Relaxed structures: CuInS2

In CuInS2, one In atom in 8 was replaced by Ag, Sb or Te. All runs used one cell of 32 atoms, in which the atoms and the lattice relaxed.

Ag substituting for In in CuInS2 (P-4m2), 1 in 8, relaxed in r2SCAN:
{"group": "I-42m", "cell": {"a": 11.092, "c": 10.982}, "sites": [["Ag", "2b", 0, 0, 0.5], ["Cu", "16j", 0.0033, 0.2486, 0.2506], ["In", "2a", 0, 0, 0], ["In", "4c", 0, 0.5, 0], ["In", "8i", 0.2459, 0.2459, 0.4964], ["S", "8i", 0.1245, 0.1245, 0.3582], ["S", "8i", 0.1252, 0.1252, 0.8616], ["S", "16j", 0.1242, 0.3737, 0.6387]]}

Ag substituting for In in CuInS2 (P-4m2), 1 in 8, relaxed in PBEsol:
{"group": "I-42m", "cell": {"a": 10.988, "c": 10.917}, "sites": [["Ag", "2b", 0, 0, 0.5], ["Cu", "16j", 0.0027, 0.2486, 0.2502], ["In", "2a", 0, 0, 0], ["In", "4c", 0, 0.5, 0], ["In", "8i", 0.2454, 0.2454, 0.4965], ["S", "8i", 0.1228, 0.1228, 0.3576], ["S", "8i", 0.1255, 0.1255, 0.8597], ["S", "16j", 0.1244, 0.3736, 0.6409]]}

Ag substituting for In in CuInS2 (P-4m2), 1 in 8, relaxed in r2SCAN+D3(BJ):
{"group": "I-42m", "cell": {"a": 11.029, "c": 10.929}, "sites": [["Ag", "2b", 0, 0, 0.5], ["Cu", "16j", 0.003, 0.2486, 0.2502], ["In", "2a", 0, 0, 0], ["In", "4c", 0, 0.5, 0], ["In", "8i", 0.2455, 0.2455, 0.4965], ["S", "8i", 0.1241, 0.1241, 0.3577], ["S", "8i", 0.1255, 0.1255, 0.8616], ["S", "16j", 0.1242, 0.3736, 0.639]]}

Sb substituting for In in CuInS2 (P-4m2), 1 in 8, relaxed in r2SCAN:
{"group": "I-42m", "cell": {"a": 11.181, "c": 11.008}, "sites": [["Cu", "16j", 0.0007, 0.2508, 0.7505], ["In", "2a", 0, 0, 0], ["In", "4c", 0, 0.5, 0], ["In", "8i", 0.2485, 0.2485, 0.9998], ["S", "8i", 0.1241, 0.1241, 0.8609], ["S", "8i", 0.1325, 0.1325, 0.3521], ["S", "16j", 0.1244, 0.3748, 0.6378], ["Sb", "2b", 0, 0, 0.5]]}

Sb substituting for In in CuInS2 (P-4m2), 1 in 8, relaxed in PBEsol:
{"group": "I-42m", "cell": {"a": 11.09, "c": 10.935}, "sites": [["Cu", "16j", 0.0014, 0.2509, 0.7505], ["In", "2a", 0, 0, 0], ["In", "4c", 0, 0.5, 0], ["In", "8i", 0.2489, 0.2489, 0], ["S", "8i", 0.1244, 0.1244, 0.859], ["S", "8i", 0.132, 0.132, 0.3503], ["S", "16j", 0.1247, 0.3751, 0.6401], ["Sb", "2b", 0, 0, 0.5]]}

Sb substituting for In in CuInS2 (P-4m2), 1 in 8, relaxed in r2SCAN+D3(BJ):
{"group": "I-42m", "cell": {"a": 11.123, "c": 10.946}, "sites": [["Cu", "16j", 0.001, 0.251, 0.7506], ["In", "2a", 0, 0, 0], ["In", "4c", 0, 0.5, 0], ["In", "8i", 0.2486, 0.2486, 0.9999], ["S", "8i", 0.1242, 0.1242, 0.8607], ["S", "8i", 0.1325, 0.1325, 0.3517], ["S", "16j", 0.1244, 0.3749, 0.6382], ["Sb", "2b", 0, 0, 0.5]]}

Sb substituting for In in CuInS2 (P-4m2), 1 in 8, relaxed in HISS:
{"group": "I-42m", "cell": {"a": 11.195, "c": 10.999}, "sites": [["Cu", "16j", 0.0007, 0.2514, 0.7502], ["In", "2a", 0, 0, 0], ["In", "4c", 0, 0.5, 0], ["In", "8i", 0.2471, 0.2471, 0.9998], ["S", "8i", 0.1235, 0.1235, 0.8647], ["S", "8i", 0.1332, 0.1332, 0.3581], ["S", "16j", 0.1247, 0.375, 0.6332], ["Sb", "2b", 0, 0, 0.5]]}

Te substituting for In in CuInS2 (P-4m2), 1 in 8, spin-polarized, relaxed in r2SCAN:
32
Lattice="7.8796 0 5.5029 -0.0134 7.9068 5.5218 -0.0134 -7.9068 5.5218" pbc="T T T"
S 1.915 -3.959 4.259
S 5.869 0.001 4.268
S 1.889 -0.186 4.429
S 1.889 4.135 4.429
Cu 3.904 -0.037 5.536
Cu 7.83 0.05 5.516
Cu 3.904 3.986 5.536
S -0.01 -5.932 6.685
S 3.915 -2.02 6.749
S -0.006 1.975 6.743
S 3.922 1.975 6.733
In 1.916 -1.957 8.243
In 5.974 1.975 8.185
In 1.916 5.907 8.243
In 5.884 -1.983 8.277
In 1.971 1.975 8.268
In 5.884 5.933 8.277
Te 2.492 -5.932 8.594
S 5.856 -3.958 9.79
S 1.901 0.001 9.781
S 5.871 0.011 9.753
S 5.871 3.938 9.753
Cu 7.817 -4.007 11.038
Cu 3.891 -0.014 10.956
Cu 7.788 -0.018 11.043
Cu 3.891 3.964 10.956
Cu 7.788 3.967 11.043
S 4.052 1.975 12.066
S 7.813 -2 12.242
S 7.813 5.95 12.242
S 3.902 -1.937 12.271
In 5.903 1.975 13.77

Te substituting for In in CuInS2 (P-4m2), 1 in 8, spin-polarized, relaxed in PBEsol:
32
Lattice="7.8078 0 5.4651 -0.0154 7.8376 5.487 -0.0154 -7.8376 5.487" pbc="T T T"
S 1.89 -3.917 4.252
S 5.817 0.004 4.271
S 1.868 -0.168 4.421
S 1.868 4.083 4.421
Cu 3.87 -0.029 5.498
Cu 7.767 0.043 5.479
Cu 3.87 3.943 5.498
S 0.026 -5.88 6.648
S 3.88 -1.998 6.679
S 3.888 1.957 6.668
In 5.927 1.957 8.127
In 5.832 -1.973 8.223
In 1.9 -1.949 8.189
In 1.948 1.957 8.216
In 1.9 5.864 8.189
In 5.832 5.888 8.223
Te 2.467 -5.88 8.528
S 1.875 -0.005 9.739
S 5.813 0.011 9.708
S 5.813 3.904 9.708
S 5.802 -3.926 9.758
Cu 3.849 -0.026 10.878
Cu 3.849 3.941 10.878
Cu 7.752 -3.966 10.966
Cu 7.706 -0.01 10.978
Cu 7.706 3.925 10.978
S 4.001 1.957 11.947
S 7.742 -1.982 12.136
S 7.742 5.897 12.136
S 3.865 -1.925 12.166
S 7.786 1.957 12.154
In 5.817 1.957 13.684

Te substituting for In in CuInS2 (P-4m2), 1 in 8, spin-polarized, relaxed in r2SCAN+D3(BJ):
32
Lattice="7.8297 0 5.4667 -0.0178 7.8644 5.4919 -0.0178 -7.8644 5.4919" pbc="T T T"
S 1.895 -3.934 4.235
S 5.831 0.004 4.247
S 1.868 -0.181 4.406
S 1.868 4.109 4.406
Cu 3.876 -0.037 5.505
Cu 7.784 0.049 5.482
Cu 3.876 3.966 5.505
S 0.01 -5.9 6.662
S 3.888 -2.012 6.707
S -0.012 1.964 6.705
S 3.899 1.964 6.69
In 5.943 1.964 8.134
In 1.899 -1.952 8.193
In 5.846 -1.977 8.231
In 1.958 1.964 8.223
In 1.899 5.88 8.193
In 5.846 5.905 8.231
Te 2.479 -5.9 8.545
S 5.813 -3.94 9.739
S 1.877 -0.002 9.727
S 5.826 0.012 9.696
S 5.826 3.917 9.696
Cu 3.856 -0.02 10.889
Cu 3.856 3.948 10.889
Cu 7.767 -3.986 10.974
Cu 7.728 -0.015 10.98
Cu 7.728 3.943 10.98
S 4.015 1.964 11.983
S 7.755 -1.99 12.164
S 3.87 -1.925 12.199
S 7.755 5.918 12.164
In 5.853 1.964 13.689

Te substituting for In in CuInS2 (P-4m2), 1 in 8, spin-polarized, relaxed in HISS:
32
Lattice="7.874 0 5.4824 -0.0066 7.9619 5.4915 -0.0066 -7.9619 5.4915" pbc="T T T"
Te 2.41 1.988 3.105
S 1.926 -4.02 4.192
S 5.887 0.009 4.193
S 1.916 -0.251 4.313
S 1.916 4.228 4.313
Cu 3.926 -0.045 5.5
Cu 7.846 0.047 5.516
S 0 -5.973 6.731
S 0.015 1.988 6.71
S 3.924 1.988 6.711
S 3.921 -2.022 6.76
In 5.88 -1.991 8.249
In 1.917 -1.908 8.181
In 1.98 1.988 8.206
In 5.937 1.988 8.161
In 1.917 5.885 8.181
In 5.88 5.968 8.249
S 5.881 -3.994 9.684
S 1.919 0.035 9.683
S 5.857 0.018 9.67
S 5.857 3.959 9.67
Cu 3.889 -0.016 10.934
Cu 3.889 3.993 10.934
Cu 7.839 -4.032 11.007
Cu 3.919 -3.94 10.991
Cu 7.797 -0.021 10.964
Cu 7.797 3.998 10.964
S 7.809 -2.003 12.223
S 4 1.988 12.161
S 7.809 5.98 12.223
S 3.915 -1.963 12.252
In 5.96 1.988 13.705
